Relaxed structures: InSbSeTe2

In InSbSeTe2, every In atom was replaced by Al or Sc. Each began in the structure of InSbSeTe2, and the atoms and the lattice relaxed within its symmetry.

AlSbSeTe2 (R3m), relaxed in rev-vdW-DF2 (VASP):
{"group": "R3m", "cell": {"a": 4.048, "c": 29.482}, "sites": [["Al", "3a", 0, 0, 0.6061], ["Sb", "3a", 0, 0, 0.392], ["Se", "3a", 0, 0, 0.9911], ["Te", "3a", 0, 0, 0.2243], ["Te", "3a", 0, 0, 0.7865]]}

AlSbSeTe2 (R3m), relaxed in LDA (CP2K):
{"group": "R3m", "cell": {"a": 4.002, "c": 28.885}, "sites": [["Al", "3a", 0, 0, 0.3939], ["Sb", "3a", 0, 0, 0.6078], ["Se", "3a", 0, 0, 0.0091], ["Te", "3a", 0, 0, 0.2131], ["Te", "3a", 0, 0, 0.7761]]}

ScSbSeTe2 (R3m), relaxed in rev-vdW-DF2 (VASP):
{"group": "R3m", "cell": {"a": 4.097, "c": 29.61}, "sites": [["Sb", "3a", 0, 0, 0.6047], ["Sc", "3a", 0, 0, 0.3931], ["Se", "3a", 0, 0, 0.0085], ["Te", "3a", 0, 0, 0.2118], ["Te", "3a", 0, 0, 0.782]]}

ScSbSeTe2 (R3m), relaxed in LDA (CP2K):
{"group": "R3m", "cell": {"a": 4.04, "c": 29.076}, "sites": [["Sb", "3a", 0, 0, 0.3954], ["Sc", "3a", 0, 0, 0.6069], ["Se", "3a", 0, 0, 0.9913], ["Te", "3a", 0, 0, 0.2178], ["Te", "3a", 0, 0, 0.7886]]}
